Relaxed structures: Ru2CuAl6

Hydrostatic pressure was applied to Ru2CuAl6. The atoms and the lattice relaxed at each pressure.

Ru2CuAl6 (C2/m), relaxed in optB88-vdW (CP2K):
{"group": "C2/m", "cell": {"a": 8.935, "b": 3.183, "c": 9.681, "beta": 111.0}, "sites": [["Al", "4i", 0.1556, 0.5, 0.8853], ["Al", "4i", 0.159, 0.5, 0.5512], ["Al", "4i", 0.164, 0.5, 0.2247], ["Cu", "2a", 0, 0, 0], ["Ru", "4i", 0.0002, 0, 0.3328]]}

Ru2CuAl6 (C2/m), at 2.5 GPa, relaxed in PBE (GPAW):
{"group": "C2/m", "cell": {"a": 8.925, "b": 3.162, "c": 9.519, "beta": 110.68}, "sites": [["Al", "4i", 0.1548, 0.5, 0.8863], ["Al", "4i", 0.159, 0.5, 0.5519], ["Al", "4i", 0.1645, 0.5, 0.2224], ["Cu", "2a", 0, 0, 0], ["Ru", "4i", 0.001, 0, 0.3319]]}

Ru2CuAl6 (C2/m), at 2.5 GPa, relaxed in optB88-vdW (CP2K):
{"group": "C2/m", "cell": {"a": 8.891, "b": 3.167, "c": 9.595, "beta": 110.92}, "sites": [["Al", "4i", 0.1555, 0.5, 0.886], ["Al", "4i", 0.1593, 0.5, 0.5516], ["Al", "4i", 0.1643, 0.5, 0.2236], ["Cu", "2a", 0, 0, 0], ["Ru", "4i", 0.0005, 0, 0.3324]]}

Ru2CuAl6 (C2/m), at 5 GPa, relaxed in PBE (GPAW):
{"group": "C2/m", "cell": {"a": 8.885, "b": 3.147, "c": 9.452, "beta": 110.63}, "sites": [["Al", "4i", 0.1547, 0.5, 0.8868], ["Al", "4i", 0.1593, 0.5, 0.5523], ["Al", "4i", 0.1647, 0.5, 0.2216], ["Cu", "2a", 0, 0, 0], ["Ru", "4i", 0.0012, 0, 0.3316]]}

Ru2CuAl6 (C2/m), at 5 GPa, relaxed in optB88-vdW (CP2K):
{"group": "C2/m", "cell": {"a": 8.852, "b": 3.151, "c": 9.519, "beta": 110.86}, "sites": [["Al", "4i", 0.1554, 0.5, 0.8866], ["Al", "4i", 0.1595, 0.5, 0.552], ["Al", "4i", 0.1645, 0.5, 0.2226], ["Cu", "2a", 0, 0, 0], ["Ru", "4i", 0.0008, 0, 0.332]]}

Ru2CuAl6 (C2/m), at 10 GPa, relaxed in PBE (GPAW):
{"group": "C2/m", "cell": {"a": 8.814, "b": 3.119, "c": 9.334, "beta": 110.55}, "sites": [["Al", "4i", 0.1548, 0.5, 0.8877], ["Al", "4i", 0.1598, 0.5, 0.5528], ["Al", "4i", 0.165, 0.5, 0.2204], ["Cu", "2a", 0, 0, 0], ["Ru", "4i", 0.0016, 0, 0.3312]]}

Ru2CuAl6 (C2/m), at 10 GPa, relaxed in optB88-vdW (CP2K):
{"group": "C2/m", "cell": {"a": 8.782, "b": 3.123, "c": 9.388, "beta": 110.75}, "sites": [["Al", "4i", 0.1553, 0.5, 0.8875], ["Al", "4i", 0.16, 0.5, 0.5526], ["Al", "4i", 0.1649, 0.5, 0.2211], ["Cu", "2a", 0, 0, 0], ["Ru", "4i", 0.0012, 0, 0.3315]]}
